Relaxed structures: Cs2Ag4Cl4IBr

A uniaxial stress strained Cs2Ag4Cl4IBr along [001]. Positive strain is tensile. Indices refer to the conventional cell of the ordered crystal (Pm). The atoms and the rest of the lattice relaxed, so that the only stress is the imposed one.

Cs2Ag4Cl4IBr (Pm), -0.8% uniaxial strain along [001], relaxed in PBEsol:
{"group": "Pm", "cell": {"a": 7.764, "b": 5.757, "c": 8.746, "beta": 108.3}, "sites": [["Ag", "2c", 0.1159, 0.2525, 0.1621], ["Ag", "2c", 0.8823, 0.2523, 0.838], ["Br", "1a", 0.1987, 0, 0.9206], ["Cl", "1a", 0.1341, 0, 0.4066], ["Cl", "1a", 0.5966, 0, 0.7263], ["Cl", "1b", 0.4061, 0.5, 0.2656], ["Cl", "1b", 0.8785, 0.5, 0.5933], ["Cs", "1a", 0.6749, 0, 0.3646], ["Cs", "1b", 0.3315, 0.5, 0.6401], ["I", "1b", 0.7832, 0.5, 0.0826]]}

Cs2Ag4Cl4IBr (Pm), -1.6% uniaxial strain along [001], relaxed in PBEsol:
{"group": "Pm", "cell": {"a": 7.784, "b": 5.761, "c": 8.676, "beta": 108.2}, "sites": [["Ag", "2c", 0.1163, 0.2526, 0.163], ["Ag", "2c", 0.8822, 0.2522, 0.8369], ["Br", "1a", 0.1976, 0, 0.9188], ["Cl", "1a", 0.1337, 0, 0.4089], ["Cl", "1a", 0.597, 0, 0.7273], ["Cl", "1b", 0.4056, 0.5, 0.265], ["Cl", "1b", 0.8786, 0.5, 0.5907], ["Cs", "1a", 0.6742, 0, 0.3626], ["Cs", "1b", 0.3317, 0.5, 0.6429], ["I", "1b", 0.7848, 0.5, 0.0841]]}

Cs2Ag4Cl4IBr (Pm), -2.4% uniaxial strain along [001], relaxed in PBEsol:
{"group": "Pm", "cell": {"a": 7.806, "b": 5.767, "c": 8.605, "beta": 108.1}, "sites": [["Ag", "2c", 0.1165, 0.2526, 0.164], ["Ag", "2c", 0.8822, 0.252, 0.8357], ["Br", "1a", 0.1967, 0, 0.9172], ["Cl", "1a", 0.1333, 0, 0.4113], ["Cl", "1a", 0.5977, 0, 0.7282], ["Cl", "1b", 0.4049, 0.5, 0.2643], ["Cl", "1b", 0.8788, 0.5, 0.5881], ["Cs", "1a", 0.6732, 0, 0.3604], ["Cs", "1b", 0.3317, 0.5, 0.6457], ["I", "1b", 0.7863, 0.5, 0.0854]]}

Cs2Ag4Cl4IBr (Pm), -2.4% uniaxial strain along [001], other dimensions held, relaxed in PBEsol:
{"group": "Pm", "cell": {"a": 7.722, "b": 5.754, "c": 8.606, "beta": 108.0}, "sites": [["Ag", "2c", 0.1133, 0.2523, 0.1651], ["Ag", "2c", 0.8857, 0.2519, 0.8348], ["Br", "1a", 0.2025, 0, 0.9208], ["Cl", "1a", 0.1335, 0, 0.4129], ["Cl", "1a", 0.5979, 0, 0.7276], ["Cl", "1b", 0.4046, 0.5, 0.2653], ["Cl", "1b", 0.8782, 0.5, 0.5865], ["Cs", "1a", 0.6705, 0, 0.3588], ["Cs", "1b", 0.3343, 0.5, 0.6468], ["I", "1b", 0.7805, 0.5, 0.0815]]}
